Relaxed structures: Al3Ga2N5

The amount of Mg in Al3Ga2N5 was varied, by putting it in place of one Ga atom in cells of 30 and 20 atoms. In each cell the atoms and the lattice relaxed.

Mg substituting for Ga in Al3Ga2N5 (R-3m), 16.7% Mg, relaxed in PBE (VASP):
30
Lattice="-0.0001 5.0836 0.0004 4.4025 -2.5419 0.0004 -1.4691 -0.8482 -12.0471" pbc="T T T"
Ga -0.002 -0.001 -10.771
Mg 2.934 -0.001 -10.794
Ga 1.466 2.541 -10.77
N 2.934 -1.732 -9.495
N 1.435 0.865 -9.495
N 0.031 3.407 -9.495
Al 1.468 -0.847 -8.385
Al -0.002 1.695 -8.385
Al 2.934 1.693 -8.384
N 0 0 -7.174
N 2.934 0 -7.194
N 1.468 2.541 -7.173
Al 2.934 -1.698 -6.026
Al 1.464 0.848 -6.026
Al 0.001 3.39 -6.026
N 1.466 -0.848 -4.851
N -0.003 1.698 -4.851
N 2.937 1.691 -4.851
Al -0.001 0.002 -3.673
Al 2.931 -0.002 -3.674
Al 1.469 2.54 -3.673
N 2.934 -1.696 -2.549
N 1.466 0.847 -2.549
N -0.001 3.389 -2.522
Ga 1.47 -0.846 -1.241
Ga 0 1.691 -1.241
Ga 2.931 1.696 -1.241
N 0 0.045 -0.038
N 2.896 -0.022 -0.038
N 1.507 2.52 -0.037

Mg substituting for Ga in Al3Ga2N5 (R-3m), 25% Mg, spin-polarized, relaxed in PBE (VASP):
20
Lattice="1.4677 2.5422 0 -1.4677 2.5422 0 1.4677 -0.8474 24.1799" pbc="T T T"
Mg 0 3.39 1.283
N 0 1.695 2.648
Al 1.468 2.542 3.694
N 0 3.39 4.962
Al 0 1.695 6.074
N 1.468 2.542 7.281
Al 0 3.39 8.427
N 0 1.695 9.589
Ga 1.468 2.542 10.847
N 1.468 0.847 12.095
Ga 0 1.695 13.341
N 1.468 2.542 14.602
Al 1.468 0.847 15.758
N 0 1.695 16.916
Al 1.468 2.542 18.105
N 1.468 0.847 19.249
Al 0 1.695 20.461
N 1.468 2.542 21.561
Ga 1.468 0.847 22.934
N 0 1.695 24.062
